Relaxed structures from a DFT study of interstitial Fe in HfO2 (P21/c)

They can include metastable forms and reference structures, such as a clean host or a free molecule. Learned potentials proposed many of the starting structures, and made any amorphous part.

A periodic cell (FeHf24O48, charge +2, atomic moments summing to 2 μB), relaxed in r2SCAN:
73
Lattice="5.9776 -5.1817 -5.2301 5.9776 5.1817 -5.2301 3.3847 0 10.4407" pbc="T T T"
O 8.459 0.886 -7.02
Hf 10.143 -0.217 -6.718
Hf 7.25 -2.737 -6.335
Hf 7.26 2.357 -6.327
O 9.002 -1.741 -6.023
O 10.844 1.26 -5.321
O 6.242 -1.261 -5.147
O 11.341 -1.254 -5.115
O 6.211 3.928 -5.093
O 8.067 -3.547 -4.436
O 8.085 1.74 -4.444
Hf 9.829 -2.358 -4.141
Hf 9.838 2.735 -4.134
Hf 6.945 0.216 -3.75
Hf 12.019 0.203 -3.698
Hf 6.656 -4.98 -3.575
O 8.629 -0.885 -3.45
O 5.357 1.333 -2.769
O 5.218 -3.811 -2.674
O 10.437 1.316 -2.726
O 5.891 -1.373 -2.567
O 10.926 -1.347 -2.507
O 5.751 3.847 -2.47
O 7.589 -4.342 -1.811
O 7.62 0.841 -1.823
O 12.742 0.863 -1.809
Hf 4.454 -0.204 -1.664
O 2.563 0.841 -1.706
Hf 9.348 -0.226 -1.527
Hf 14.444 -0.221 -1.534
Hf 6.469 -2.811 -1.069
Hf 6.488 2.38 -1.093
O 8.196 3.455 -0.865
O 8.191 -1.749 -0.824
O 3.043 -1.635 -0.801
O 4.896 1.253 -0.146
O 9.985 1.255 -0.132
Fe 2.567 0 -0.003
O 5.394 -1.271 0.068
O 10.486 -1.256 0.104
O 7.196 -3.461 0.81
O 7.19 1.743 0.792
O 12.282 1.744 0.793
Hf 8.916 -2.373 1.074
Hf 8.916 2.805 1.065
Hf 6.027 0.22 1.506
Hf 11.123 0.225 1.5
O 2.57 -0.842 1.698
O 7.73 -0.864 1.779
O 12.849 -0.846 1.798
O 7.761 4.318 1.797
O 9.605 -3.845 2.512
O 4.426 1.327 2.479
O 9.546 1.346 2.479
O 4.89 -1.337 2.689
O 10.034 -1.317 2.699
O 10.068 3.853 2.725
O 6.733 0.863 3.405
Hf 3.374 -0.184 3.694
Hf 8.452 -0.204 3.67
Hf 5.578 -2.81 4.128
Hf 5.576 2.375 4.136
O 7.297 -1.72 4.393
O 7.303 3.439 4.411
O 9.101 -3.912 5.134
O 4.004 1.243 5.104
O 9.132 1.252 5.085
O 4.512 -1.244 5.329
O 6.299 1.723 6.064
Hf 8.025 -2.372 6.27
Hf 8.005 2.799 6.296
Hf 5.142 0.182 6.738
O 6.903 -0.843 7.015

A periodic cell (FeHf24O48, charge +2, atomic moments summing to 3.9 μB), relaxed in r2SCAN:
73
Lattice="5.9776 -5.1817 -5.2301 5.9776 5.1817 -5.2301 3.3847 0 10.4407" pbc="T T T"
O 8.437 0.846 -7.023
Hf 10.129 -0.232 -6.721
Hf 7.274 2.354 -6.348
O 8.992 -1.756 -6.032
O 10.837 1.238 -5.323
O 6.223 -1.246 -5.151
O 11.32 -1.272 -5.115
O 6.254 3.952 -5.113
O 8.009 -3.475 -4.387
O 8.067 1.748 -4.443
Hf 9.785 -2.363 -4.128
Hf 9.83 2.718 -4.143
Hf 6.93 0.224 -3.752
Hf 12.002 0.19 -3.7
Hf 6.652 -4.962 -3.559
O 8.622 -0.855 -3.451
O 5.334 1.333 -2.766
O 5.2 -3.81 -2.671
O 10.421 1.311 -2.728
O 5.88 -1.377 -2.572
O 10.91 -1.349 -2.504
O 5.748 3.843 -2.478
O 7.576 -4.349 -1.797
O 7.597 0.845 -1.82
O 12.725 0.854 -1.81
Hf 4.429 -0.225 -1.683
O 2.504 0.837 -1.747
Hf 9.331 -0.223 -1.528
Hf 14.436 -0.213 -1.549
Hf 6.454 -2.815 -1.063
Hf 6.46 2.376 -1.084
O 3.074 -1.718 -0.859
O 8.166 3.449 -0.852
O 8.172 -1.748 -0.828
O 4.833 1.224 -0.132
O 9.972 1.253 -0.134
Fe 2.546 -0.008 -0.009
O 5.375 -1.273 0.07
O 10.472 -1.26 0.1
O 7.176 -3.462 0.813
O 7.157 1.734 0.792
O 12.272 1.742 0.795
Hf 8.896 -2.374 1.072
Hf 8.899 2.798 1.061
Hf 6.008 0.207 1.515
Hf 11.113 0.216 1.493
O 2.6 -0.845 1.734
O 7.718 -0.861 1.778
O 12.848 -0.851 1.785
O 7.744 4.312 1.79
O 9.576 -3.838 2.501
O 4.413 1.324 2.485
O 9.535 1.342 2.471
O 4.89 -1.35 2.696
O 10.022 -1.318 2.694
O 10.054 3.851 2.711
O 6.723 0.864 3.407
Hf 3.363 -0.203 3.697
Hf 8.442 -0.198 3.666
Hf 5.57 -2.815 4.125
Hf 10.613 -2.725 4.11
Hf 5.568 2.377 4.135
O 7.29 -1.727 4.384
O 7.311 3.441 4.405
O 9.09 -3.916 5.127
O 3.999 1.244 5.105
O 9.124 1.265 5.082
O 4.49 -1.25 5.321
O 6.301 1.727 6.05
Hf 8.012 -2.373 6.26
Hf 8.008 2.799 6.28
Hf 5.126 0.197 6.729
O 6.891 -0.838 6.993

A periodic cell (FeHf24O48, charge +4, atomic moments summing to 3.8 μB), relaxed in r2SCAN:
73
Lattice="5.9776 -5.1817 -5.2301 5.9776 5.1817 -5.2301 3.3847 0 10.4407" pbc="T T T"
O 8.455 0.918 -7.007
Hf 10.107 -0.228 -6.709
Hf 7.242 2.383 -6.332
O 8.986 -1.762 -6.004
O 10.848 1.232 -5.314
O 6.236 -1.238 -5.165
O 11.337 -1.307 -5.12
O 6.233 3.968 -5.095
O 8.04 -3.563 -4.419
O 8.102 1.804 -4.444
Hf 9.851 -2.321 -4.096
Hf 9.892 2.693 -4.135
Hf 6.986 0.24 -3.784
Hf 12.034 0.186 -3.692
Hf 6.569 -4.984 -3.55
O 8.647 -0.86 -3.466
O 5.357 1.328 -2.76
O 5.193 -3.818 -2.665
O 10.442 1.309 -2.717
O 5.951 -1.416 -2.624
O 10.935 -1.337 -2.5
O 5.74 3.841 -2.476
O 7.586 -4.382 -1.839
Hf 4.575 -0.274 -1.778
O 7.596 0.816 -1.828
O 12.754 0.872 -1.824
O 2.522 0.813 -1.62
Hf 9.349 -0.226 -1.514
Hf 14.443 -0.213 -1.542
Hf 6.503 -2.842 -1.06
Hf 6.516 2.397 -1.109
O 8.193 3.432 -0.922
O 8.212 -1.774 -0.839
O 3.05 -1.487 -0.745
O 4.667 1.09 -0.077
O 9.967 1.255 -0.127
O 5.43 -1.316 0.037
Fe 2.767 0.149 0.045
O 10.489 -1.257 0.108
O 7.216 -3.489 0.796
O 7.101 1.737 0.757
O 12.279 1.733 0.776
Hf 8.917 -2.373 1.073
Hf 8.894 2.78 1.059
Hf 6.027 0.179 1.541
Hf 11.113 0.231 1.498
O 2.641 -0.74 1.618
O 7.727 -0.868 1.782
O 12.837 -0.847 1.814
O 7.763 4.299 1.791
O 9.631 -3.84 2.512
O 4.418 1.344 2.511
O 9.528 1.358 2.48
O 4.866 -1.337 2.683
O 10.026 -1.296 2.692
O 10.069 3.858 2.722
O 6.726 0.867 3.405
Hf 3.392 -0.157 3.716
Hf 8.444 -0.182 3.671
Hf 5.574 -2.819 4.127
Hf 10.597 -2.678 4.09
Hf 5.578 2.385 4.15
O 7.281 -1.705 4.396
O 7.312 3.443 4.421
O 9.11 -3.899 5.139
O 4.015 1.237 5.121
O 9.149 1.283 5.087
O 4.479 -1.255 5.329
O 6.306 1.699 6.089
Hf 8.014 -2.39 6.232
Hf 7.985 2.801 6.289
Hf 5.113 0.16 6.724
O 6.89 -0.873 7.051

A periodic cell (FeHf24O48, atomic moments summing to 2.1 μB), relaxed in r2SCAN:
73
Lattice="5.9776 -5.1817 -5.2301 5.9776 5.1817 -5.2301 3.3847 0 10.4407" pbc="T T T"
O 8.474 0.887 -7.048
Hf 10.186 -0.204 -6.758
Hf 7.292 -2.79 -6.334
Hf 7.309 2.383 -6.308
O 9.02 -1.719 -6.037
O 10.855 1.255 -5.355
O 6.227 -1.239 -5.162
O 11.351 -1.235 -5.13
O 6.172 3.908 -5.112
O 8.072 1.735 -4.456
O 7.954 -3.325 -4.317
Hf 9.771 -2.28 -4.14
Hf 6.9 0.239 -3.753
Hf 12.002 0.229 -3.72
O 8.631 -0.779 -3.451
O 5.322 1.325 -2.77
O 5.254 -3.841 -2.724
O 10.446 1.337 -2.734
O 5.853 -1.368 -2.59
O 10.911 -1.341 -2.511
O 5.745 3.829 -2.489
O 7.6 -4.383 -1.804
O 2.538 0.879 -1.781
O 7.607 0.862 -1.82
O 12.744 0.87 -1.829
Hf 4.313 -0.245 -1.645
Hf 9.338 -0.201 -1.541
Hf 14.442 -0.228 -1.542
Hf 6.47 -2.826 -1.132
Hf 6.444 2.367 -1.09
O 8.215 -1.766 -0.87
O 3.043 -1.659 -0.786
O 8.152 3.433 -0.799
O 4.842 1.25 -0.148
O 9.978 1.254 -0.128
O 5.508 -1.326 0.009
O 10.481 -1.256 0.099
Fe 3.222 0.301 0.595
O 7.209 -3.481 0.775
O 7.149 1.714 0.793
O 12.305 1.709 0.773
Hf 3.855 -2.355 1.05
Hf 8.907 -2.377 1.056
Hf 8.88 2.785 1.083
Hf 5.959 0.166 1.487
Hf 11.121 0.218 1.504
Hf 0.808 0.176 1.559
O 7.726 -0.887 1.773
O 12.828 -0.873 1.787
O 7.731 4.303 1.799
O 2.496 -1.006 1.879
O 4.363 1.317 2.439
O 9.57 -3.851 2.477
O 9.543 1.33 2.475
O 4.93 -1.341 2.731
O 10.04 -1.338 2.7
O 10.045 3.849 2.725
O 6.717 0.86 3.384
Hf 3.346 -0.251 3.727
Hf 8.453 -0.212 3.655
Hf 5.58 -2.82 4.129
Hf 5.568 2.362 4.119
O 7.294 -1.724 4.389
O 7.273 3.449 4.399
O 9.114 -3.928 5.075
O 4.012 1.234 5.091
O 9.118 1.262 5.072
O 4.482 -1.271 5.347
O 6.308 1.704 6.015
Hf 8.062 -2.389 6.257
Hf 8.011 2.799 6.291
Hf 5.138 0.199 6.748
O 6.859 -0.9 6.995

A periodic cell (FeHf24O48, charge -2), relaxed in r2SCAN:
73
Lattice="5.9776 -5.1817 -5.2301 5.9776 5.1817 -5.2301 3.3847 0 10.4407" pbc="T T T"
O 8.486 0.921 -7.135
Hf 10.112 -0.259 -6.696
Hf 7.31 -2.862 -6.331
Hf 7.314 2.369 -6.318
O 9.118 -1.977 -6.243
O 10.778 1.263 -5.308
O 11.559 -1.361 -5.213
O 6.201 -1.317 -5.144
O 6.228 3.926 -5.14
O 8.034 -3.46 -4.459
Hf 9.827 -2.286 -4.268
Fe 9.32 0.36 -4.283
O 7.976 1.886 -4.343
Hf 11.908 0.136 -3.718
Hf 6.897 0.168 -3.739
O 8.473 -1.076 -3.321
O 5.301 -3.858 -2.716
O 5.271 1.322 -2.744
O 10.428 1.405 -2.686
O 5.811 3.83 -2.556
O 5.769 -1.365 -2.5
O 10.97 -1.362 -2.457
O 7.613 -4.318 -1.81
O 2.456 0.752 -1.806
O 7.612 0.8 -1.811
O 12.733 0.845 -1.829
Hf 9.342 -0.255 -1.566
Hf 14.43 -0.25 -1.566
Hf 4.243 -0.22 -1.549
Hf 6.462 2.355 -1.159
Hf 6.427 -2.832 -1.072
O 8.234 3.405 -0.882
O 8.143 -1.756 -0.789
O 3.08 -1.741 -0.82
O 4.904 1.221 -0.14
O 9.996 1.223 -0.118
O 10.462 -1.3 0.104
O 5.397 -1.247 0.102
O 7.159 -3.494 0.793
O 7.222 1.684 0.764
O 12.306 1.702 0.758
Hf 8.872 -2.398 1.069
Hf 3.808 -2.28 1.104
Hf 8.907 2.779 1.051
Hf 0.88 0.231 1.52
Hf 6.019 0.241 1.508
Hf 11.119 0.198 1.486
O 7.725 -0.891 1.8
O 12.823 -0.889 1.759
O 2.635 -0.781 1.787
O 7.735 4.257 1.789
O 9.547 -3.876 2.474
O 9.539 1.307 2.468
O 4.471 1.36 2.477
O 10.047 -1.356 2.709
O 4.946 -1.292 2.725
O 10.049 3.808 2.705
O 6.776 0.864 3.403
Hf 3.361 -0.198 3.679
Hf 8.488 -0.238 3.681
Hf 5.586 -2.821 4.127
Hf 5.578 2.349 4.132
O 7.294 -1.735 4.389
O 7.302 3.431 4.41
O 9.089 -3.96 5.089
O 4.004 1.233 5.1
O 9.125 1.238 5.065
O 4.513 -1.273 5.33
O 6.322 1.694 6.032
Hf 8.046 -2.403 6.297
Hf 8.051 2.807 6.308
Hf 5.152 0.186 6.736
O 6.87 -0.893 6.992

A periodic cell (FeHf24O48, charge -1, atomic moments summing to 1.1 μB), relaxed in r2SCAN:
73
Lattice="5.9776 -5.1817 -5.2301 5.9776 5.1817 -5.2301 3.3847 0 10.4407" pbc="T T T"
O 8.467 0.83 -7.008
Hf 10.214 -0.273 -6.748
Hf 7.312 -2.851 -6.327
Hf 7.299 2.372 -6.332
O 9.092 -1.895 -6.185
O 10.812 1.264 -5.347
O 11.553 -1.355 -5.218
O 6.23 3.925 -5.151
O 6.212 -1.284 -5.132
O 8.045 -3.46 -4.457
Fe 9.351 0.38 -4.333
O 7.95 1.847 -4.347
Hf 9.828 -2.31 -4.247
Hf 11.938 0.143 -3.725
Hf 6.812 0.184 -3.689
O 8.457 -1.036 -3.368
O 5.304 -3.862 -2.73
O 5.262 1.323 -2.732
O 10.399 1.366 -2.731
O 5.825 3.818 -2.565
O 5.762 -1.359 -2.497
O 10.938 -1.358 -2.472
O 7.614 -4.324 -1.817
O 2.465 0.783 -1.807
O 7.613 0.798 -1.82
O 12.721 0.844 -1.828
Hf 14.437 -0.24 -1.568
Hf 9.339 -0.261 -1.547
Hf 4.222 -0.222 -1.535
Hf 6.44 -2.829 -1.08
Hf 6.471 2.352 -1.142
O 8.234 3.401 -0.88
O 3.065 -1.752 -0.824
O 8.153 -1.754 -0.799
O 4.898 1.229 -0.136
O 9.999 1.216 -0.127
O 10.467 -1.292 0.113
O 5.386 -1.246 0.099
O 7.167 -3.49 0.789
O 7.226 1.679 0.764
O 12.287 1.711 0.799
Hf 8.881 -2.401 1.074
Hf 3.803 -2.283 1.09
Hf 8.914 2.781 1.05
Hf 0.897 0.232 1.505
Hf 6.02 0.233 1.508
Hf 11.124 0.184 1.513
O 7.726 -0.894 1.8
O 12.845 -0.879 1.763
O 2.636 -0.794 1.782
O 7.736 4.259 1.787
O 9.545 -3.874 2.473
O 4.47 1.349 2.479
O 9.558 1.312 2.474
O 10.043 -1.359 2.713
O 4.944 -1.318 2.722
O 10.05 3.817 2.699
O 6.772 0.861 3.403
Hf 3.366 -0.206 3.679
Hf 8.476 -0.242 3.681
Hf 5.579 -2.828 4.126
Hf 5.578 2.35 4.128
O 7.293 -1.746 4.399
O 7.3 3.438 4.402
O 9.096 -3.947 5.087
O 4.007 1.235 5.098
O 9.113 1.237 5.073
O 4.514 -1.273 5.328
O 6.321 1.704 6.028
Hf 8.037 -2.401 6.296
Hf 8.049 2.806 6.286
Hf 5.152 0.192 6.732
O 6.873 -0.882 6.997

A periodic cell (FeHf24O48, charge +1, atomic moments summing to 1 μB), relaxed in r2SCAN:
73
Lattice="5.9776 -5.1817 -5.2301 5.9776 5.1817 -5.2301 3.3847 0 10.4407" pbc="T T T"
O 8.46 0.864 -7.021
Hf 10.163 -0.215 -6.727
Hf 7.276 -2.782 -6.311
Hf 7.275 2.352 -6.325
O 9.018 -1.741 -6.03
O 10.847 1.26 -5.327
O 6.24 -1.261 -5.142
O 11.347 -1.246 -5.115
O 6.189 3.909 -5.104
O 8.057 -3.487 -4.41
O 8.069 1.74 -4.438
Hf 9.811 2.78 -4.157
Hf 9.812 -2.353 -4.143
Hf 6.924 0.214 -3.742
Hf 12.006 0.217 -3.702
Hf 6.712 -4.987 -3.6
O 8.627 -0.864 -3.448
O 5.348 1.336 -2.763
O 5.233 -3.817 -2.683
O 10.429 1.335 -2.732
O 5.876 -1.366 -2.556
O 10.92 -1.341 -2.507
O 5.761 3.844 -2.476
O 7.592 -4.336 -1.796
O 7.619 0.849 -1.82
O 2.557 0.858 -1.776
O 12.731 0.862 -1.808
Hf 4.397 -0.196 -1.64
Hf 9.346 -0.22 -1.531
Hf 14.44 -0.219 -1.535
Hf 6.459 -2.806 -1.076
Hf 6.484 2.382 -1.091
O 3.052 -1.695 -0.828
O 8.19 -1.743 -0.824
O 8.192 3.457 -0.84
O 4.919 1.271 -0.135
O 9.986 1.255 -0.131
Fe 2.567 0 -0.004
O 5.408 -1.266 0.073
O 10.486 -1.256 0.103
O 7.195 -3.455 0.812
O 7.202 1.739 0.798
O 12.282 1.74 0.795
Hf 8.918 -2.377 1.076
Hf 8.918 2.809 1.074
Hf 6.032 0.217 1.507
Hf 11.126 0.219 1.503
O 2.575 -0.859 1.768
O 7.74 -0.863 1.779
O 12.851 -0.852 1.792
O 7.751 4.319 1.797
O 9.584 -3.857 2.509
O 4.431 1.329 2.476
O 9.552 1.339 2.478
O 4.911 -1.327 2.693
O 10.042 -1.336 2.704
O 10.062 3.851 2.726
O 6.743 0.861 3.405
Hf 3.367 -0.193 3.693
Hf 8.466 -0.218 3.674
Hf 5.576 -2.806 4.126
Hf 5.576 2.371 4.128
O 7.299 -1.728 4.389
O 7.292 3.442 4.404
O 9.086 -3.918 5.129
O 4.004 1.249 5.103
O 9.124 1.244 5.086
O 4.512 -1.25 5.33
O 6.302 1.722 6.041
Hf 8.035 -2.378 6.277
Hf 8.009 2.798 6.293
Hf 5.149 0.192 6.739
O 6.901 -0.848 6.998

A periodic cell (FeHf24O48, charge +1, atomic moments summing to 2.9 μB), relaxed in r2SCAN:
73
Lattice="5.9776 -5.1817 -5.2301 5.9776 5.1817 -5.2301 3.3847 0 10.4407" pbc="T T T"
O 8.452 0.847 -7.027
Hf 10.156 -0.222 -6.72
Hf 7.27 -2.781 -6.312
Hf 7.286 2.351 -6.339
O 9.009 -1.738 -6.019
O 10.851 1.251 -5.322
O 6.237 -1.253 -5.146
O 11.343 -1.253 -5.11
O 6.236 3.924 -5.102
O 8.033 -3.453 -4.374
O 8.078 1.737 -4.449
Hf 9.818 2.779 -4.157
Hf 9.801 -2.352 -4.13
Hf 6.931 0.22 -3.749
Hf 12.008 0.212 -3.699
Hf 6.709 -4.976 -3.577
O 8.635 -0.848 -3.442
O 5.356 1.337 -2.77
O 5.225 -3.812 -2.673
O 10.432 1.338 -2.731
O 5.884 -1.371 -2.566
O 10.922 -1.339 -2.502
O 5.753 3.844 -2.47
O 7.595 -4.335 -1.786
O 2.583 0.902 -1.817
O 7.617 0.854 -1.817
O 12.735 0.861 -1.806
Hf 4.4 -0.207 -1.662
Hf 9.345 -0.214 -1.528
Hf 14.453 -0.211 -1.536
Hf 6.458 -2.805 -1.07
Hf 6.472 2.38 -1.085
O 3.077 -1.73 -0.864
O 8.19 -1.741 -0.826
O 8.176 3.457 -0.82
O 4.873 1.256 -0.137
O 9.984 1.256 -0.13
Fe 2.567 0 -0.004
O 5.413 -1.27 0.068
O 10.487 -1.258 0.101
O 7.194 -3.456 0.815
O 7.181 1.734 0.8
O 12.282 1.739 0.797
Hf 8.915 -2.376 1.075
Hf 8.911 2.807 1.074
Hf 6.018 0.21 1.508
Hf 11.127 0.213 1.5
O 2.549 -0.904 1.809
O 7.737 -0.862 1.778
O 12.854 -0.856 1.789
O 7.751 4.317 1.801
O 9.581 -3.854 2.507
O 4.426 1.327 2.483
O 9.55 1.338 2.474
O 4.913 -1.329 2.696
O 10.039 -1.339 2.703
O 10.068 3.853 2.719
O 6.743 0.863 3.401
Hf 3.365 -0.21 3.698
Hf 8.464 -0.214 3.671
Hf 5.579 -2.808 4.127
Hf 5.582 2.373 4.128
O 7.299 -1.727 4.386
O 7.312 3.446 4.403
O 9.08 -3.913 5.134
O 4.011 1.249 5.107
O 9.128 1.252 5.082
O 4.505 -1.25 5.325
O 6.318 1.723 6.023
Hf 8.036 -2.378 6.272
Hf 8.022 2.801 6.287
Hf 5.151 0.208 6.734
O 6.898 -0.849 6.988

A periodic cell (FeHf24O48, charge +3, atomic moments summing to 2.9 μB), relaxed in r2SCAN:
73
Lattice="5.9776 -5.1817 -5.2301 5.9776 5.1817 -5.2301 3.3847 0 10.4407" pbc="T T T"
O 8.455 0.885 -7.012
Hf 10.127 -0.227 -6.714
Hf 7.248 2.353 -6.338
O 8.996 -1.765 -6.027
O 10.848 1.251 -5.32
O 6.239 -1.252 -5.148
O 11.336 -1.268 -5.118
O 6.247 3.958 -5.105
O 8.065 -3.571 -4.434
O 8.09 1.764 -4.441
Hf 9.838 -2.354 -4.131
Hf 9.866 2.699 -4.137
Hf 6.96 0.226 -3.755
Hf 12.027 0.189 -3.697
Hf 6.599 -4.958 -3.558
O 8.632 -0.886 -3.457
O 5.355 1.331 -2.761
O 5.199 -3.803 -2.664
O 10.441 1.304 -2.727
O 5.909 -1.381 -2.575
O 10.932 -1.35 -2.505
O 5.754 3.849 -2.477
O 7.591 -4.351 -1.835
O 7.617 0.837 -1.827
O 12.747 0.867 -1.814
Hf 4.51 -0.225 -1.681
O 2.514 0.79 -1.638
Hf 9.351 -0.229 -1.525
Hf 14.443 -0.214 -1.542
Hf 6.485 -2.82 -1.062
Hf 6.492 2.382 -1.091
O 8.193 3.456 -0.888
O 8.195 -1.753 -0.823
O 3.044 -1.612 -0.804
O 4.861 1.222 -0.133
O 9.984 1.256 -0.134
Fe 2.566 0 -0.004
O 5.397 -1.28 0.06
O 10.487 -1.257 0.106
O 7.204 -3.473 0.803
O 7.176 1.741 0.783
O 12.276 1.751 0.795
Hf 8.915 -2.37 1.076
Hf 8.913 2.797 1.058
Hf 6.029 0.212 1.514
Hf 11.121 0.227 1.497
O 2.617 -0.792 1.63
O 7.724 -0.868 1.785
O 12.854 -0.839 1.8
O 7.765 4.313 1.794
O 9.621 -3.839 2.514
O 4.424 1.328 2.484
O 9.54 1.349 2.476
O 4.873 -1.344 2.688
O 10.03 -1.306 2.699
O 10.07 3.853 2.719
O 6.729 0.868 3.407
Hf 3.388 -0.172 3.705
Hf 8.445 -0.19 3.669
Hf 5.579 -2.813 4.126
Hf 10.605 -2.7 4.109
Hf 5.581 2.384 4.144
O 7.29 -1.71 4.399
O 7.318 3.44 4.419
O 9.097 -3.903 5.141
O 4.012 1.242 5.107
O 9.135 1.267 5.09
O 4.505 -1.243 5.325
O 6.301 1.723 6.089
Hf 8.009 -2.363 6.263
Hf 8.002 2.799 6.293
Hf 5.128 0.17 6.727
O 6.903 -0.833 7.037

A periodic cell (FeHf24O48, charge +1, atomic moments summing to 2.9 μB), relaxed in r2SCAN:
73
Lattice="5.9776 -5.1817 -5.2301 5.9776 5.1817 -5.2301 3.3847 0 10.4407" pbc="T T T"
O 8.503 0.853 -7.039
Hf 10.215 -0.228 -6.767
Hf 7.315 -2.8 -6.307
Hf 7.315 2.361 -6.333
O 9.055 -1.737 -6.038
O 10.844 1.246 -5.363
O 6.237 -1.256 -5.114
O 11.386 -1.274 -5.105
O 6.205 3.922 -5.134
O 8.046 -3.454 -4.411
O 8.034 1.716 -4.436
Hf 9.743 2.796 -4.163
Hf 9.768 -2.392 -4.15
Hf 6.882 0.199 -3.714
Hf 11.969 0.285 -3.743
O 8.626 -0.865 -3.428
O 5.307 -3.852 -2.741
O 5.314 1.329 -2.744
O 10.412 1.344 -2.749
O 5.802 -1.335 -2.508
O 10.964 -1.337 -2.502
O 5.806 3.831 -2.513
O 7.598 -4.341 -1.8
O 2.501 0.858 -1.785
O 7.623 0.852 -1.822
O 12.746 0.872 -1.843
Hf 4.217 -0.225 -1.535
Hf 9.331 -0.213 -1.547
Hf 14.469 -0.19 -1.541
Hf 6.449 -2.806 -1.114
Hf 6.448 2.362 -1.129
O 3.041 -1.732 -0.819
O 8.18 -1.738 -0.824
O 8.19 3.409 -0.836
O 4.891 1.247 -0.11
O 10.024 1.25 -0.149
O 5.342 -1.275 0.089
O 10.444 -1.263 0.135
O 7.144 -3.399 0.804
O 7.244 1.635 0.76
O 12.31 1.723 0.78
Hf 9.039 2.787 1.012
Hf 8.868 -2.37 1.113
Hf 5.959 0.137 1.513
Hf 0.893 0.212 1.519
Hf 11.158 0.207 1.516
O 7.792 4.41 1.695
O 2.613 -0.873 1.794
O 7.703 -0.872 1.814
O 12.861 -0.886 1.777
Fe 6.801 2.763 2.287
O 9.551 -3.839 2.517
O 4.411 1.319 2.527
O 9.604 1.32 2.462
O 4.932 -1.337 2.704
O 10.035 -1.331 2.726
O 10.052 3.846 2.703
O 6.764 0.945 3.374
Hf 3.338 -0.231 3.691
Hf 8.481 -0.207 3.68
Hf 5.613 -2.806 4.111
Hf 5.449 2.355 4.301
O 7.31 -1.702 4.405
O 7.25 3.46 4.364
O 9.126 -3.928 5.098
O 9.113 1.258 5.08
O 3.935 1.208 5.171
O 4.558 -1.249 5.305
O 6.313 1.705 6.06
Hf 8.046 -2.372 6.3
Hf 8.055 2.791 6.285
Hf 5.136 0.194 6.781
O 6.867 -0.877 7.029

A periodic cell (FeHf24O48, charge +1, atomic moments summing to 2.9 μB), relaxed in r2SCAN:
73
Lattice="5.9776 -5.1817 -5.2301 5.9776 5.1817 -5.2301 3.3847 0 10.4407" pbc="T T T"
O 8.51 0.856 -7.036
Hf 10.255 -0.172 -6.739
Hf 7.361 2.371 -6.339
Hf 7.142 -2.8 -6.181
O 8.959 -1.671 -5.99
O 10.864 1.261 -5.314
O 6.312 3.965 -5.161
O 6.184 -1.252 -5.061
O 11.323 -1.256 -5.126
O 8.018 -3.422 -4.37
O 8.036 1.742 -4.402
Hf 9.765 -2.371 -4.113
Hf 9.77 2.808 -4.112
Hf 6.891 0.214 -3.671
Hf 11.986 0.219 -3.69
O 8.595 -0.857 -3.406
O 5.302 -3.841 -2.683
O 5.266 1.345 -2.721
O 10.41 1.336 -2.717
O 5.793 -1.335 -2.467
O 10.904 -1.333 -2.487
Fe 3.113 2.539 -2.522
O 5.849 3.869 -2.523
O 7.625 -4.311 -1.777
O 7.596 0.862 -1.793
O 12.719 0.864 -1.801
O 2.468 0.827 -1.71
Hf 14.449 -0.206 -1.554
Hf 4.25 -0.247 -1.482
Hf 9.334 -0.208 -1.513
Hf 6.462 -2.8 -1.058
Hf 6.442 2.387 -1.078
O 3.093 -1.76 -0.802
O 8.18 -1.721 -0.786
O 8.168 3.451 -0.813
O 4.848 1.268 -0.103
O 9.979 1.254 -0.112
O 10.493 -1.261 0.136
O 5.371 -1.248 0.14
O 7.187 -3.45 0.832
O 7.17 1.73 0.81
O 12.272 1.731 0.824
Hf 8.901 -2.372 1.107
Hf 8.894 2.803 1.08
Hf 6.005 0.225 1.541
Hf 11.106 0.23 1.521
Hf 0.911 0.218 1.566
O 7.729 -0.857 1.817
O 12.86 -0.892 1.789
O 2.642 -0.842 1.811
O 7.728 4.318 1.796
O 9.524 -3.856 2.534
O 4.438 1.345 2.522
O 9.564 1.335 2.491
O 4.936 -1.332 2.747
O 10.048 3.841 2.701
O 10.031 -1.331 2.758
O 6.749 0.88 3.431
Hf 3.366 -0.214 3.718
Hf 8.446 -0.211 3.698
Hf 5.576 -2.806 4.144
Hf 5.574 2.383 4.149
O 7.298 -1.729 4.436
O 7.322 3.453 4.395
O 4.03 1.264 5.148
O 9.166 1.258 5.082
O 9.043 -3.949 5.169
O 4.492 -1.252 5.346
O 6.391 1.692 6.036
Hf 8.21 2.808 6.164
Hf 7.995 -2.369 6.357
Hf 5.113 0.183 6.765
O 6.844 -0.861 7.067
